Relaxed structures: Pb2CdSnS4

In Pb2CdSnS4, every Cd atom was replaced by Zn or Hg. Each began in the structure of Pb2CdSnS4, and the atoms and the lattice relaxed within its symmetry.

Pb2CdSnS4 (Pmm2), relaxed in BEEF-vdW (VASP):
{"group": "Pmm2", "cell": {"a": 4.14, "b": 5.944, "c": 8.353}, "sites": [["Cd", "1d", 0.5, 0.5, 0.3718], ["Pb", "1a", 0, 0, 0.1272], ["Pb", "1d", 0.5, 0.5, 0.8687], ["S", "1b", 0, 0.5, 0.1513], ["S", "1b", 0, 0.5, 0.6064], ["S", "1c", 0.5, 0, 0.3855], ["S", "1c", 0.5, 0, 0.8746], ["Sn", "1a", 0, 0, 0.6145]]}

Pb2ZnSnS4 (Pmm2), unstable to distortion according to a learned potential, relaxed in BEEF-vdW (VASP):
{"group": "Pmm2", "cell": {"a": 4.037, "b": 5.896, "c": 8.629}, "sites": [["Pb", "1a", 0, 0, 0.1248], ["Pb", "1d", 0.5, 0.5, 0.8437], ["S", "1b", 0, 0.5, 0.1921], ["S", "1b", 0, 0.5, 0.6167], ["S", "1c", 0.5, 0, 0.3922], ["S", "1c", 0.5, 0, 0.887], ["Sn", "1a", 0, 0, 0.6054], ["Zn", "1d", 0.5, 0.5, 0.338]]}

Pb2HgSnS4 (Pmm2), relaxed in BEEF-vdW (VASP):
{"group": "Pmm2", "cell": {"a": 4.171, "b": 5.968, "c": 8.355}, "sites": [["Hg", "1d", 0.5, 0.5, 0.3672], ["Pb", "1a", 0, 0, 0.1271], ["Pb", "1d", 0.5, 0.5, 0.8668], ["S", "1b", 0, 0.5, 0.143], ["S", "1b", 0, 0.5, 0.6149], ["S", "1c", 0.5, 0, 0.3884], ["S", "1c", 0.5, 0, 0.8768], ["Sn", "1a", 0, 0, 0.6158]]}

Pb2ZnSnS4 (Pmm2), held on the lattice of Pb2CdSnS4, relaxed in r2SCAN (our DFT code):
{"group": "Pmm2", "cell": {"a": 4.073, "b": 5.848, "c": 8.237}, "sites": [["Pb", "1a", 0, 0, 0.1283], ["Pb", "1d", 0.5, 0.5, 0.8488], ["S", "1b", 0, 0.5, 0.1903], ["S", "1b", 0, 0.5, 0.6149], ["S", "1c", 0.5, 0, 0.388], ["S", "1c", 0.5, 0, 0.8769], ["Sn", "1a", 0, 0, 0.6112], ["Zn", "1d", 0.5, 0.5, 0.3416]]}

Pb2ZnSnS4 (Pmm2), held on the lattice of Pb2CdSnS4, relaxed in PBEsol (our DFT code):
{"group": "Pmm2", "cell": {"a": 4.027, "b": 5.779, "c": 8.128}, "sites": [["Pb", "1a", 0, 0, 0.131], ["Pb", "1d", 0.5, 0.5, 0.8534], ["S", "1b", 0, 0.5, 0.1865], ["S", "1b", 0, 0.5, 0.6087], ["S", "1c", 0.5, 0, 0.3848], ["S", "1c", 0.5, 0, 0.871], ["Sn", "1a", 0, 0, 0.6141], ["Zn", "1d", 0.5, 0.5, 0.3505]]}

Pb2ZnSnS4 (Pmm2), held on the lattice of Pb2CdSnS4, relaxed in BEEF-vdW (VASP):
{"group": "Pmm2", "cell": {"a": 4.14, "b": 5.938, "c": 8.355}, "sites": [["Pb", "1a", 0, 0, 0.1276], ["Pb", "1d", 0.5, 0.5, 0.8485], ["S", "1b", 0, 0.5, 0.189], ["S", "1b", 0, 0.5, 0.619], ["S", "1c", 0.5, 0, 0.3882], ["S", "1c", 0.5, 0, 0.88], ["Sn", "1a", 0, 0, 0.6107], ["Zn", "1d", 0.5, 0.5, 0.337]]}
